Relaxed structures: La2MnPt3As4

In La2MnPt3As4, the spins of the Mn atoms were started parallel, alternating in sign from one plane of Mn to the next, or absent. The atoms, the lattice and the sizes of the moments relaxed in each state.

La2MnPt3As4 (P-4m2), spins ferromagnetic, relaxed in r2SCAN (our DFT code):
{"group": "P-4m2", "cell": {"a": 4.448, "c": 10.064}, "sites": [["As", "1c", 0.5, 0.5, 0.5], ["As", "1d", 0, 0, 0.5], ["As", "2g", 0, 0.5, 0.8666], ["La", "2g", 0, 0.5, 0.2584], ["Mn", "1a", 0, 0, 0], ["Pt", "1b", 0.5, 0.5, 0], ["Pt", "2g", 0, 0.5, 0.6169]]}

La2MnPt3As4 (P-4m2), spins ferromagnetic, relaxed in PBEsol (our DFT code):
{"group": "P-4m2", "cell": {"a": 4.389, "c": 9.954}, "sites": [["As", "1c", 0.5, 0.5, 0.5], ["As", "1d", 0, 0, 0.5], ["As", "2g", 0, 0.5, 0.8704], ["La", "2g", 0, 0.5, 0.2545], ["Mn", "1a", 0, 0, 0], ["Pt", "1b", 0.5, 0.5, 0], ["Pt", "2g", 0, 0.5, 0.6208]]}

La2MnPt3As4 (P-4m2), spins ferromagnetic, relaxed in SCAN+rVV10 (VASP):
{"group": "P-4m2", "cell": {"a": 4.386, "c": 9.964}, "sites": [["As", "1c", 0.5, 0.5, 0.5], ["As", "1d", 0, 0, 0.5], ["As", "2g", 0, 0.5, 0.8676], ["La", "2g", 0, 0.5, 0.2563], ["Mn", "1a", 0, 0, 0], ["Pt", "1b", 0.5, 0.5, 0], ["Pt", "2g", 0, 0.5, 0.6189]]}

La2MnPt3As4 (P-4m2), spins alternating (001) planes, relaxed in r2SCAN (our DFT code):
{"group": "P-4m2", "cell": {"a": 4.447, "c": 10.068}, "sites": [["As", "1c", 0.5, 0.5, 0.5], ["As", "1d", 0, 0, 0.5], ["As", "2g", 0, 0.5, 0.1336], ["La", "2g", 0, 0.5, 0.7423], ["Mn", "1a", 0, 0, 0], ["Pt", "1b", 0.5, 0.5, 0], ["Pt", "2g", 0, 0.5, 0.3834]]}

La2MnPt3As4 (P-4m2), spins alternating (001) planes, relaxed in PBEsol (our DFT code):
{"group": "P-4m2", "cell": {"a": 4.388, "c": 9.95}, "sites": [["As", "1c", 0.5, 0.5, 0.5], ["As", "1d", 0, 0, 0.5], ["As", "2g", 0, 0.5, 0.1297], ["La", "2g", 0, 0.5, 0.7458], ["Mn", "1a", 0, 0, 0], ["Pt", "1b", 0.5, 0.5, 0], ["Pt", "2g", 0, 0.5, 0.3793]]}

La2MnPt3As4 (started in P-4m2), spins alternating (100) planes, relaxed in r2SCAN (our DFT code):
{"group": "Pmm2", "cell": {"a": 4.445, "b": 4.449, "c": 10.056}, "sites": [["As", "1a", 0, 0, 0.5004], ["As", "1b", 0, 0.5, 0.8663], ["As", "1c", 0.5, 0, 0.1322], ["As", "1d", 0.5, 0.5, 0.4995], ["La", "1b", 0, 0.5, 0.2579], ["La", "1c", 0.5, 0, 0.743], ["Mn", "1a", 0, 0, 0.0007], ["Pt", "1b", 0, 0.5, 0.6162], ["Pt", "1c", 0.5, 0, 0.3834], ["Pt", "1d", 0.5, 0.5, 0.0003]]}

La2MnPt3As4 (started in P-4m2), spins alternating (100) planes, relaxed in PBEsol (our DFT code):
{"group": "Pmm2", "cell": {"a": 4.379, "b": 4.393, "c": 9.952}, "sites": [["As", "1a", 0, 0, 0.5006], ["As", "1b", 0, 0.5, 0.8696], ["As", "1c", 0.5, 0, 0.1282], ["As", "1d", 0.5, 0.5, 0.499], ["La", "1b", 0, 0.5, 0.2549], ["La", "1c", 0.5, 0, 0.7469], ["Mn", "1a", 0, 0, 0.0016], ["Pt", "1b", 0, 0.5, 0.6204], ["Pt", "1c", 0.5, 0, 0.3787], ["Pt", "1d", 0.5, 0.5, 0.0002]]}

La2MnPt3As4 (P-4m2), spins alternating (110) planes, relaxed in r2SCAN (our DFT code):
{"group": "P-4m2", "cell": {"a": 4.426, "c": 10.14}, "sites": [["As", "1c", 0.5, 0.5, 0.5], ["As", "1d", 0, 0, 0.5], ["As", "2g", 0, 0.5, 0.8669], ["La", "2g", 0, 0.5, 0.256], ["Mn", "1a", 0, 0, 0], ["Pt", "1b", 0.5, 0.5, 0], ["Pt", "2g", 0, 0.5, 0.6191]]}

La2MnPt3As4 (P-4m2), spins alternating (110) planes, relaxed in PBEsol (our DFT code):
{"group": "P-4m2", "cell": {"a": 4.358, "c": 10.061}, "sites": [["As", "1c", 0.5, 0.5, 0.5], ["As", "1d", 0, 0, 0.5], ["As", "2g", 0, 0.5, 0.8707], ["La", "2g", 0, 0.5, 0.252], ["Mn", "1a", 0, 0, 0], ["Pt", "1b", 0.5, 0.5, 0], ["Pt", "2g", 0, 0.5, 0.6239]]}

La2MnPt3As4 (P-4m2), no spin, relaxed in r2SCAN (our DFT code):
{"group": "P-4m2", "cell": {"a": 4.349, "c": 10.107}, "sites": [["As", "1c", 0.5, 0.5, 0.5], ["As", "1d", 0, 0, 0.5], ["As", "2g", 0, 0.5, 0.8726], ["La", "2g", 0, 0.5, 0.2478], ["Mn", "1a", 0, 0, 0], ["Pt", "1b", 0.5, 0.5, 0], ["Pt", "2g", 0, 0.5, 0.6242]]}

La2MnPt3As4 (P-4m2), no spin, relaxed in PBEsol (our DFT code):
{"group": "P-4m2", "cell": {"a": 4.278, "c": 10.179}, "sites": [["As", "1c", 0.5, 0.5, 0.5], ["As", "1d", 0, 0, 0.5], ["As", "2g", 0, 0.5, 0.873], ["La", "2g", 0, 0.5, 0.2466], ["Mn", "1a", 0, 0, 0], ["Pt", "1b", 0.5, 0.5, 0], ["Pt", "2g", 0, 0.5, 0.629]]}

La2MnPt3As4 (P-4m2), no spin, relaxed in SCAN+rVV10 (VASP):
{"group": "P-4m2", "cell": {"a": 4.287, "c": 10.043}, "sites": [["As", "1c", 0.5, 0.5, 0.5], ["As", "1d", 0, 0, 0.5], ["As", "2g", 0, 0.5, 0.8729], ["La", "2g", 0, 0.5, 0.2458], ["Mn", "1a", 0, 0, 0], ["Pt", "1b", 0.5, 0.5, 0], ["Pt", "2g", 0, 0.5, 0.6254]]}
